CdSn4S2Te3 (I4mm)

CdSn4S2Te3 was derived from PbSn4S2Te3 (I4mm; itself made from PbSn4Te5 by substitution) by replacing Pb by Cd.

How was it computed?
The geometry is from r2SCAN (VASP, 500 eV cutoff) under symmetry constraints. Values from PBEsol (VASP) and the machine-learned potential PET-MAD-S 1.6 follow a separate relaxation.

Computing times, on virtual CPUs of a shared Intel Xeon server
Method | k-points | One run
r2SCAN (VASP) | 7×7×7 | 5.1 min on 4 CPUs
PBEsol (VASP) | 7×7×7 | 4.3 min on 2 CPUs
rSCAN (VASP) | 7×7×7 | 17 min on 2 CPUs
HSEsol (VASP) | 4×4×4 | 5.6 min on 16 CPUs
PET-MAD-S 1.6 | n/a | under 1 s on 1 CPU
One run is the wall time to compute the 10-atom cell from scratch, at fixed geometry with those k-points, plus any analysis of its bands, orbitals and charges, which differs between methods.

A machine-learned potential finds that this structure, once disturbed, distorts and gains at least 28 meV per atom. The formation energy's elemental references include the S8 molecule. The density of states is a broadened average over interpolated bands, and can be 20% or more from the value at the Fermi level itself.

Where are the atoms?
The crystal is tetragonal (I4mm). Its primitive cell in fractional coordinates:
a, b, c = 4.305, 4.305, 15.961 Å; α, β, γ = 97.75°, 82.25°, 90°
S 0.1016 0.8984 0.7967
S 0.6901 0.3099 0.6199
Sn 0.402 0.598 0.1959
Sn 0.8012 0.1988 0.3975
Sn 0.1935 0.8065 0.613
Sn 0.6061 0.3939 0.7877
Te 0.4982 0.5018 0.0036
Te 0.8968 0.1032 0.2064
Te 0.2943 0.7057 0.4114
Cd 0.016 0.984 0.968

What does the calculation predict?
Method | Formation energy (eV/atom) | Volume per atom (Å³) | Density of states at E_F (states/eV per atom)
r2SCAN | −0.309 | 29.04 | 0.15
PBEsol | −0.308 | 27.67 | 0.20
PET-MAD-S 1.6 | −0.334 | 29.07 | n/a

It has no band gap in r2SCAN.

What is known of its stability?
At 0 K, PET-MAD-S 1.6 finds it unstable, with imaginary vibration at the zone centre (down to 117i cm⁻¹).